Relaxed structures: FeNbSe4

In FeNbSe4 at 3 GPa, every Se atom was replaced by S or Te. Each began in the structure of FeNbSe4, and the atoms and the lattice relaxed at 3 GPa within its symmetry.

FeNbS4 (P2/m), at 3 GPa, spin-polarized, relaxed in rev-vdW-DF2 (VASP):
{"group": "P2/m", "cell": {"a": 5.439, "b": 3.302, "c": 5.478, "beta": 91.48}, "sites": [["Fe", "1e", 0.5, 0.5, 0], ["Nb", "1a", 0, 0, 0], ["S", "2m", 0.3544, 0, 0.7474], ["S", "2n", 0.1852, 0.5, 0.2785]]}

FeNbTe4 (P2/m), at 3 GPa, spin-polarized, relaxed in rev-vdW-DF2 (VASP):
{"group": "P2/m", "cell": {"a": 6.125, "b": 3.655, "c": 6.307, "beta": 90.99}, "sites": [["Fe", "1e", 0.5, 0.5, 0], ["Nb", "1a", 0, 0, 0], ["Te", "2m", 0.3542, 0, 0.7461], ["Te", "2n", 0.1836, 0.5, 0.2824]]}
